Relaxed structures: CsKClI

In CsKClI, every K atom was replaced by Li, Na or Rb. Each began in the structure of CsKClI, and the atoms and the lattice relaxed within its symmetry.

CsKClI (R3m), relaxed in LDA (GPAW):
{"group": "R3m", "cell": {"a": 4.723, "c": 23.845}, "sites": [["Cl", "3a", 0, 0, 0.7591], ["Cs", "3a", 0, 0, 0.0099], ["I", "3a", 0, 0, 0.2408], ["K", "3a", 0, 0, 0.4903]]}

CsLiClI (R3m), unstable to distortion according to a learned potential, relaxed in LDA (GPAW):
{"group": "R3m", "cell": {"a": 4.29, "c": 23.049}, "sites": [["Cl", "3a", 0, 0, 0.7692], ["Cs", "3a", 0, 0, 0.0097], ["I", "3a", 0, 0, 0.2263], ["Li", "3a", 0, 0, 0.4949]]}

CsNaClI (R3m), unstable to distortion according to a learned potential, relaxed in LDA (GPAW):
{"group": "R3m", "cell": {"a": 4.488, "c": 23.278}, "sites": [["Cl", "3a", 0, 0, 0.2343], ["Cs", "3a", 0, 0, 0.9902], ["I", "3a", 0, 0, 0.7673], ["Na", "3a", 0, 0, 0.5082]]}

CsRbClI (R3m), relaxed in LDA (GPAW):
{"group": "R3m", "cell": {"a": 4.849, "c": 24.232}, "sites": [["Cl", "3a", 0, 0, 0.7549], ["Cs", "3a", 0, 0, 0.01], ["I", "3a", 0, 0, 0.245], ["Rb", "3a", 0, 0, 0.4901]]}

CsRbClI (R3m), held on the lattice of CsKClI, relaxed in PBE (VASP):
{"group": "R3m", "cell": {"a": 5.0, "c": 25.02}, "sites": [["Cl", "3a", 0, 0, 0.2455], ["Cs", "3a", 0, 0, 0.9906], ["I", "3a", 0, 0, 0.7547], ["Rb", "3a", 0, 0, 0.5092]]}

CsRbClI (R3m), held on the lattice of CsKClI, relaxed in LDA (GPAW):
{"group": "R3m", "cell": {"a": 4.723, "c": 23.848}, "sites": [["Cl", "3a", 0, 0, 0.2446], ["Cs", "3a", 0, 0, 0.9898], ["I", "3a", 0, 0, 0.7553], ["Rb", "3a", 0, 0, 0.5104]]}
